Relaxed structures: AlBN2

In AlBN2, every Al atom was replaced by Sc or In. Each began in the structure of AlBN2, and the atoms and the lattice relaxed within its symmetry.

AlBN2 (P3m1), unstable to distortion according to a learned potential, relaxed in rev-vdW-DF2 (VASP):
{"group": "P3m1", "cell": {"a": 2.793, "c": 9.415}, "sites": [["Al", "1a", 0, 0, 0.9474], ["Al", "1b", "1/3", "2/3", 0.2277], ["B", "1a", 0, 0, 0.4826], ["B", "1b", "1/3", "2/3", 0.7022], ["N", "1b", "1/3", "2/3", 0.03], ["N", "1b", "1/3", "2/3", 0.5379], ["N", "1c", "2/3", "1/3", 0.3128], ["N", "1c", "2/3", "1/3", 0.7595]]}

ScBN2 (P3m1), unstable to distortion according to a learned potential, relaxed in rev-vdW-DF2 (VASP):
{"group": "P3m1", "cell": {"a": 2.937, "c": 9.926}, "sites": [["B", "1a", 0, 0, 0.4843], ["B", "1b", "1/3", "2/3", 0.6937], ["N", "1b", "1/3", "2/3", 0.03], ["N", "1b", "1/3", "2/3", 0.5411], ["N", "1c", "2/3", "1/3", 0.3409], ["N", "1c", "2/3", "1/3", 0.7495], ["Sc", "1a", 0, 0, 0.9248], ["Sc", "1b", "1/3", "2/3", 0.2358]]}

InBN2 (P3m1), unstable to distortion according to a learned potential, relaxed in rev-vdW-DF2 (VASP):
{"group": "P3m1", "cell": {"a": 2.976, "c": 10.413}, "sites": [["B", "1a", 0, 0, 0.4867], ["B", "1b", "1/3", "2/3", 0.6858], ["In", "1a", 0, 0, 0.9242], ["In", "1b", "1/3", "2/3", 0.2332], ["N", "1b", "1/3", "2/3", 0.0337], ["N", "1b", "1/3", "2/3", 0.5423], ["N", "1c", "2/3", "1/3", 0.3551], ["N", "1c", "2/3", "1/3", 0.7391]]}

ScBN2 (P3m1), held on the lattice of AlBN2, relaxed in rev-vdW-DF2 (VASP):
{"group": "P3m1", "cell": {"a": 2.793, "c": 9.415}, "sites": [["B", "1a", 0, 0, 0.4798], ["B", "1b", "1/3", "2/3", 0.6952], ["N", "1b", "1/3", "2/3", 0.0312], ["N", "1b", "1/3", "2/3", 0.5404], ["N", "1c", "2/3", "1/3", 0.3487], ["N", "1c", "2/3", "1/3", 0.7504], ["Sc", "1a", 0, 0, 0.919], ["Sc", "1b", "1/3", "2/3", 0.2352]]}
